CdZn2HgS3Se (P1)

CdZn2HgS3Se was derived from MgZn3S3Se (Cm; itself made from ZnS by substitution) by replacing Mg by Cd, then replacing 33.3% of the Zn by Hg in an ordered pattern.

How was it computed?
PBEsol: plane-wave DFT (VASP), gave the structure
HSE06: hybrid DFT (VASP), at the PBEsol geometry

Computing times, on virtual CPUs of a shared Intel Xeon server
Method | k-points | One run
PBEsol (VASP) | 4×4×4 | 3.8 min on 4 CPUs
SCAN+rVV10 (VASP) | 4×4×4 | 11 min on 8 CPUs
r2SCAN (VASP) | 4×4×4 | 9.1 min on 8 CPUs
HSE06 (VASP) | 2×2×2 | 3.7 min on 16 CPUs
One run is the wall time to compute the 16-atom cell from scratch, at fixed geometry with those k-points, plus any analysis of its bands, orbitals and charges, which differs between methods. Semilocal runs correct the energies, forces and stresses of HSE06 (VASP) for a coarse k-mesh, and a single run's time leaves them out.

Spin-orbit coupling is left out of the properties listed below, though the crystal holds Hg. The formation energy's elemental references include the S8 molecule. The HSE06 k-mesh is coarse, which can put its gap about 0.1 eV off.

What does the calculation predict?
Band gap (eV): PBEsol gives 0.68, HSE06 gives 1.82
Formation energy (eV/atom): PBEsol gives −0.551
Volume per atom (Å³): PBEsol gives 22.83

In PBEsol the gap is direct in this ordered cell; the valence edge is mainly Se p and S p; the conduction edge is mainly S s, Zn s and Hg s.

What is known of its stability?
At 0 K, the machine-learned potential MACE-MPA-0 finds no imaginary vibration at the zone centre. Its PBEsol energy of mixing from CdZn3S3Se and CdHg3S3Se in the Cm structure is +10 meV/atom.

Where are the atoms?
The crystal is triclinic (P1). Its primitive cell in POSCAR format:
CdZn2HgS3Se
1.0
7.4203 -1.9957 0.037
4.2164 2.0111 6.1608
-0.0091 -8.0164 -0.0029
Cd S Zn Hg Se
2 6 4 2 2
Direct
0.9228 0.5685 0.1633
0.9288 0.5712 0.659
0.6218 0.2921 0.1656
0.6171 0.2501 0.6582
0.0089 0.3343 0.3331
0.0308 0.3297 0.823
0.0979 0.7824 0.6556
0.095 0.7793 0.1858
0.3242 0.6704 0.3359
0.4125 0.0986 0.669
0.838 0.1628 0.8262
0.8309 0.1602 0.336
0.3271 0.6619 0.8351
0.4258 0.1085 0.1753
0.5041 0.8597 0.3504
0.5143 0.8702 0.8283